Relaxed structures: FeGa3

In FeGa3, one Ga atom in 24 (2-fold site) was replaced by Sc, Zr or Hf. All runs used one cell of 32 atoms, in which the atoms and the lattice relaxed.

Sc substituting for Ga (2-fold site) in FeGa3 (P42/mnm), 1 in 24, relaxed in r2SCAN:
{"group": "C2/m", "cell": {"a": 12.435, "b": 12.634, "c": 8.811, "beta": 133.7}, "sites": [["Fe", "4i", 0.2366, 0.5, 0.1343], ["Fe", "4i", 0.2447, 0.5, 0.8332], ["Fe", "8j", 0.0934, 0.2441, 0.3443], ["Ga", "2a", 0, 0, 0], ["Ga", "2b", 0, 0.5, 0], ["Ga", "2d", 0, 0.5, 0.5], ["Ga", "4g", 0, 0.2441, 0], ["Ga", "4h", 0, 0.2476, 0.5], ["Ga", "8j", 0.0899, 0.3793, 0.8363], ["Ga", "8j", 0.1056, 0.1184, 0.8587], ["Ga", "8j", 0.2424, 0.3679, 0.3333], ["Ga", "8j", 0.246, 0.369, 0.6471], ["Sc", "2c", 0, 0, 0.5]]}

Sc substituting for Ga (2-fold site) in FeGa3 (P42/mnm), 1 in 24, relaxed in PBEsol:
{"group": "C2/m", "cell": {"a": 12.419, "b": 12.565, "c": 8.795, "beta": 133.76}, "sites": [["Fe", "4i", 0.2373, 0, 0.1339], ["Fe", "4i", 0.2451, 0, 0.8354], ["Fe", "8j", 0.0947, 0.2556, 0.3456], ["Ga", "2a", 0, 0, 0], ["Ga", "2b", 0, 0.5, 0], ["Ga", "2c", 0, 0, 0.5], ["Ga", "4g", 0, 0.2552, 0], ["Ga", "4h", 0, 0.2521, 0.5], ["Ga", "8j", 0.0896, 0.1211, 0.8361], ["Ga", "8j", 0.1042, 0.381, 0.857], ["Ga", "8j", 0.2429, 0.1315, 0.3334], ["Ga", "8j", 0.2463, 0.1305, 0.6482], ["Sc", "2d", 0, 0.5, 0.5]]}

Sc substituting for Ga (2-fold site) in FeGa3 (P42/mnm), 1 in 24, relaxed in r2SCAN+rVV10:
{"group": "C2/m", "cell": {"a": 12.406, "b": 12.564, "c": 8.79, "beta": 133.7}, "sites": [["Fe", "4i", 0.2365, 0, 0.134], ["Fe", "4i", 0.2447, 0, 0.8335], ["Fe", "8j", 0.0937, 0.2561, 0.3446], ["Ga", "2a", 0, 0, 0], ["Ga", "2b", 0, 0.5, 0], ["Ga", "2c", 0, 0, 0.5], ["Ga", "4g", 0, 0.2559, 0], ["Ga", "4h", 0, 0.2524, 0.5], ["Ga", "8j", 0.0899, 0.1209, 0.8362], ["Ga", "8j", 0.1057, 0.3814, 0.8588], ["Ga", "8j", 0.2423, 0.132, 0.3332], ["Ga", "8j", 0.2459, 0.1307, 0.6468], ["Sc", "2d", 0, 0.5, 0.5]]}

Zr substituting for Ga (2-fold site) in FeGa3 (P42/mnm), 1 in 24, spin-polarized, relaxed in r2SCAN (doubtful):
{"group": "C2/m", "cell": {"a": 12.468, "b": 12.595, "c": 8.849, "beta": 133.69}, "sites": [["Fe", "4i", 0.2361, 0, 0.1337], ["Fe", "4i", 0.2447, 0, 0.8335], ["Fe", "8j", 0.0937, 0.2556, 0.3442], ["Ga", "2a", 0, 0, 0], ["Ga", "2b", 0, 0.5, 0], ["Ga", "2c", 0, 0, 0.5], ["Ga", "4g", 0, 0.256, 0], ["Ga", "4h", 0, 0.2551, 0.5], ["Ga", "8j", 0.0904, 0.1214, 0.8355], ["Ga", "8j", 0.1042, 0.3821, 0.8593], ["Ga", "8j", 0.2415, 0.1313, 0.3349], ["Ga", "8j", 0.245, 0.1315, 0.6464], ["Zr", "2d", 0, 0.5, 0.5]]}

Zr substituting for Ga (2-fold site) in FeGa3 (P42/mnm), 1 in 24, spin-polarized, relaxed in PBEsol:
{"group": "C2/m", "cell": {"a": 12.423, "b": 12.526, "c": 8.81, "beta": 133.71}, "sites": [["Fe", "4i", 0.2368, 0, 0.1329], ["Fe", "4i", 0.2448, 0, 0.8361], ["Fe", "8j", 0.0953, 0.2551, 0.3459], ["Ga", "2a", 0, 0, 0], ["Ga", "2b", 0, 0.5, 0], ["Ga", "2c", 0, 0, 0.5], ["Ga", "4g", 0, 0.2551, 0], ["Ga", "4h", 0, 0.2545, 0.5], ["Ga", "8j", 0.0901, 0.1218, 0.8356], ["Ga", "8j", 0.1028, 0.3815, 0.8576], ["Ga", "8j", 0.242, 0.1306, 0.3344], ["Ga", "8j", 0.2458, 0.1304, 0.6483], ["Zr", "2d", 0, 0.5, 0.5]]}

Zr substituting for Ga (2-fold site) in FeGa3 (P42/mnm), 1 in 24, spin-polarized, relaxed in r2SCAN+rVV10 (doubtful):
{"group": "C2/m", "cell": {"a": 12.435, "b": 12.522, "c": 8.824, "beta": 133.68}, "sites": [["Fe", "4i", 0.236, 0.5, 0.1334], ["Fe", "4i", 0.2446, 0.5, 0.8338], ["Fe", "8j", 0.094, 0.2442, 0.3446], ["Ga", "2a", 0, 0, 0], ["Ga", "2b", 0, 0.5, 0], ["Ga", "2d", 0, 0.5, 0.5], ["Ga", "4g", 0, 0.2441, 0], ["Ga", "4h", 0, 0.245, 0.5], ["Ga", "8j", 0.0903, 0.3784, 0.8354], ["Ga", "8j", 0.1045, 0.1182, 0.8597], ["Ga", "8j", 0.2413, 0.3688, 0.3347], ["Ga", "8j", 0.245, 0.3688, 0.6463], ["Zr", "2c", 0, 0, 0.5]]}

Hf substituting for Ga (2-fold site) in FeGa3 (P42/mnm), 1 in 24, spin-polarized, relaxed in r2SCAN (doubtful):
{"group": "C2/m", "cell": {"a": 12.452, "b": 12.632, "c": 8.84, "beta": 133.83}, "sites": [["Fe", "4i", 0.2374, 0.5, 0.1357], ["Fe", "4i", 0.2454, 0.5, 0.8346], ["Fe", "8j", 0.0939, 0.2455, 0.3441], ["Ga", "2a", 0, 0, 0], ["Ga", "2b", 0, 0.5, 0], ["Ga", "2d", 0, 0.5, 0.5], ["Ga", "4g", 0, 0.2446, 0], ["Ga", "4h", 0, 0.2463, 0.5], ["Ga", "8j", 0.0913, 0.3788, 0.8368], ["Ga", "8j", 0.1022, 0.1174, 0.8563], ["Ga", "8j", 0.2432, 0.3692, 0.3369], ["Ga", "8j", 0.2457, 0.3684, 0.6478], ["Hf", "2c", 0, 0, 0.5]]}

Hf substituting for Ga (2-fold site) in FeGa3 (P42/mnm), 1 in 24, spin-polarized, relaxed in PBEsol:
{"group": "C2/m", "cell": {"a": 12.408, "b": 12.567, "c": 8.803, "beta": 133.83}, "sites": [["Fe", "4i", 0.238, 0, 0.1346], ["Fe", "4i", 0.2454, 0, 0.837], ["Fe", "8j", 0.0955, 0.2541, 0.3457], ["Ga", "2a", 0, 0, 0], ["Ga", "2b", 0, 0.5, 0], ["Ga", "2c", 0, 0, 0.5], ["Ga", "4g", 0, 0.2546, 0], ["Ga", "4h", 0, 0.2532, 0.5], ["Ga", "8j", 0.0908, 0.1216, 0.8366], ["Ga", "8j", 0.1012, 0.3818, 0.8553], ["Ga", "8j", 0.2435, 0.1304, 0.3359], ["Ga", "8j", 0.2464, 0.1305, 0.6493], ["Hf", "2d", 0, 0.5, 0.5]]}

Hf substituting for Ga (2-fold site) in FeGa3 (P42/mnm), 1 in 24, spin-polarized, relaxed in r2SCAN+rVV10 (doubtful):
{"group": "C2/m", "cell": {"a": 12.418, "b": 12.559, "c": 8.815, "beta": 133.81}, "sites": [["Fe", "4i", 0.2373, 0, 0.1353], ["Fe", "4i", 0.2454, 0, 0.8349], ["Fe", "8j", 0.0942, 0.2547, 0.3445], ["Ga", "2a", 0, 0, 0], ["Ga", "2b", 0, 0.5, 0], ["Ga", "2c", 0, 0, 0.5], ["Ga", "4g", 0, 0.2554, 0], ["Ga", "4h", 0, 0.2538, 0.5], ["Ga", "8j", 0.0913, 0.1214, 0.8367], ["Ga", "8j", 0.1025, 0.3823, 0.8566], ["Ga", "8j", 0.243, 0.1307, 0.3366], ["Ga", "8j", 0.2456, 0.1313, 0.6476], ["Hf", "2d", 0, 0.5, 0.5]]}
